Relaxed structures: Hf2TiMoSi4

In Hf2TiMoSi4 at 12 GPa, every Mo atom was replaced by Ta or W. Each began in the structure of Hf2TiMoSi4, and the atoms and the lattice relaxed at 12 GPa within its symmetry.

Hf2TiTaSi4 (Pmmm), at 12 GPa, relaxed in r2SCAN (VASP):
{"group": "Pmmm", "cell": {"a": 3.647, "b": 4.401, "c": 7.474}, "sites": [["Hf", "1d", 0.5, 0, 0.5], ["Hf", "1g", 0, 0.5, 0.5], ["Si", "2q", 0, 0, 0.2378], ["Si", "2t", 0.5, 0.5, 0.2428], ["Ta", "1e", 0, 0.5, 0], ["Ti", "1b", 0.5, 0, 0]]}

Hf2TiWSi4 (Pmmm), at 12 GPa, relaxed in r2SCAN (VASP):
{"group": "Pmmm", "cell": {"a": 3.609, "b": 4.397, "c": 7.408}, "sites": [["Hf", "1d", 0.5, 0, 0.5], ["Hf", "1g", 0, 0.5, 0.5], ["Si", "2q", 0, 0, 0.2354], ["Si", "2t", 0.5, 0.5, 0.2398], ["Ti", "1b", 0.5, 0, 0], ["W", "1e", 0, 0.5, 0]]}

Hf2TiWSi4 (Pmmm), at 12 GPa, relaxed in PBE (VASP):
{"group": "Pmmm", "cell": {"a": 3.633, "b": 4.418, "c": 7.421}, "sites": [["Hf", "1d", 0.5, 0, 0.5], ["Hf", "1g", 0, 0.5, 0.5], ["Si", "2q", 0, 0, 0.2347], ["Si", "2t", 0.5, 0.5, 0.2394], ["Ti", "1b", 0.5, 0, 0], ["W", "1e", 0, 0.5, 0]]}
